Relaxed structures: PtS2O8

In PtS2O8, every Pt atom was replaced by Zr, Sn or Pb. Each began in the structure of PtS2O8, and the atoms and the lattice relaxed within its symmetry.

PtS2O8 (C2/m), relaxed in LDA (Quantum ESPRESSO):
{"group": "C2/m", "cell": {"a": 9.63, "b": 6.428, "c": 4.52, "beta": 101.38}, "sites": [["O", "4i", 0.1559, 0.5, 0.2316], ["O", "4i", 0.1733, 0, 0.3193], ["O", "8j", 0.1133, 0.1791, 0.7675], ["Pt", "2a", 0, 0, 0], ["S", "4i", 0.1957, 0, 0.6593]]}

ZrS2O8 (C2/m), unstable to distortion according to a learned potential, relaxed in rev-vdW-DF2 (VASP):
{"group": "C2/m", "cell": {"a": 9.764, "b": 6.13, "c": 4.937, "beta": 102.16}, "sites": [["O", "4i", 0.1501, 0.5, 0.2492], ["O", "4i", 0.152, 0, 0.3623], ["O", "8j", 0.1291, 0.1912, 0.7852], ["S", "4i", 0.2003, 0, 0.6737], ["Zr", "2a", 0, 0, 0]]}

ZrS2O8 (C2/m), unstable to distortion according to a learned potential, relaxed in LDA (SIESTA) (doubtful: it relaxed to a cell whose proportions differ from the given one's by over 8%):
{"group": "C2/m", "cell": {"a": 9.293, "b": 5.387, "c": 4.995, "beta": 105.04}, "sites": [["O", "4i", 0.1337, 0.5, 0.2228], ["O", "4i", 0.1595, 0, 0.3707], ["O", "8j", 0.1294, 0.2166, 0.7839], ["S", "4i", 0.2052, 0, 0.6828], ["Zr", "2a", 0, 0, 0]]}

SnS2O8 (C2/m), relaxed in rev-vdW-DF2 (VASP):
{"group": "C2/m", "cell": {"a": 9.791, "b": 6.473, "c": 4.729, "beta": 100.89}, "sites": [["O", "4i", 0.155, 0.5, 0.2358], ["O", "4i", 0.169, 0, 0.3382], ["O", "8j", 0.12, 0.1832, 0.7698], ["S", "4i", 0.1981, 0, 0.6643], ["Sn", "2a", 0, 0, 0]]}

SnS2O8 (C2/m), relaxed in LDA (SIESTA):
{"group": "C2/m", "cell": {"a": 9.463, "b": 5.837, "c": 4.725, "beta": 102.97}, "sites": [["O", "4i", 0.1436, 0.5, 0.2176], ["O", "4i", 0.1775, 0, 0.3408], ["O", "8j", 0.12, 0.2032, 0.7654], ["S", "4i", 0.2021, 0, 0.67], ["Sn", "2a", 0, 0, 0]]}

PbS2O8 (C2/m), relaxed in rev-vdW-DF2 (VASP) (doubtful: two programs disagree under rev-vdW-DF2):
{"group": "C2/m", "cell": {"a": 10.178, "b": 6.273, "c": 4.912, "beta": 104.64}, "sites": [["O", "4i", 0.156, 0.5, 0.2129], ["O", "4i", 0.18, 0, 0.3523], ["O", "8j", 0.1247, 0.1907, 0.7547], ["Pb", "2a", 0, 0, 0], ["S", "4i", 0.1991, 0, 0.6737]]}

PbS2O8 (C2/m), relaxed in LDA (Quantum ESPRESSO):
{"group": "C2/m", "cell": {"a": 9.944, "b": 6.054, "c": 4.832, "beta": 104.52}, "sites": [["O", "4i", 0.1529, 0.5, 0.2094], ["O", "4i", 0.1789, 0, 0.3523], ["O", "8j", 0.124, 0.1954, 0.7599], ["Pb", "2a", 0, 0, 0], ["S", "4i", 0.1998, 0, 0.6756]]}

ZrS2O8 (C2/m), held on the lattice of PtS2O8, relaxed in r2SCAN+rVV10 (VASP):
{"group": "C2/m", "cell": {"a": 9.563, "b": 6.505, "c": 4.553, "beta": 101.13}, "sites": [["O", "4i", 0.1387, 0.5, 0.2224], ["O", "4i", 0.1745, 0, 0.3415], ["O", "8j", 0.1327, 0.1794, 0.7745], ["S", "4i", 0.2122, 0, 0.6738], ["Zr", "2a", 0, 0, 0]]}

ZrS2O8 (C2/m), held on the lattice of PtS2O8, relaxed in rev-vdW-DF2 (VASP):
{"group": "C2/m", "cell": {"a": 9.529, "b": 6.796, "c": 4.575, "beta": 101.12}, "sites": [["O", "4i", 0.1357, 0.5, 0.2186], ["O", "4i", 0.1765, 0, 0.3405], ["O", "8j", 0.1324, 0.1734, 0.7745], ["S", "4i", 0.2138, 0, 0.6743], ["Zr", "2a", 0, 0, 0]]}

ZrS2O8 (C2/m), held on the lattice of PtS2O8, relaxed in LDA (SIESTA):
{"group": "C2/m", "cell": {"a": 9.196, "b": 6.14, "c": 4.529, "beta": 102.36}, "sites": [["O", "4i", 0.1245, 0.5, 0.2047], ["O", "4i", 0.1832, 0, 0.3401], ["O", "8j", 0.1324, 0.1914, 0.7731], ["S", "4i", 0.2177, 0, 0.6785], ["Zr", "2a", 0, 0, 0]]}
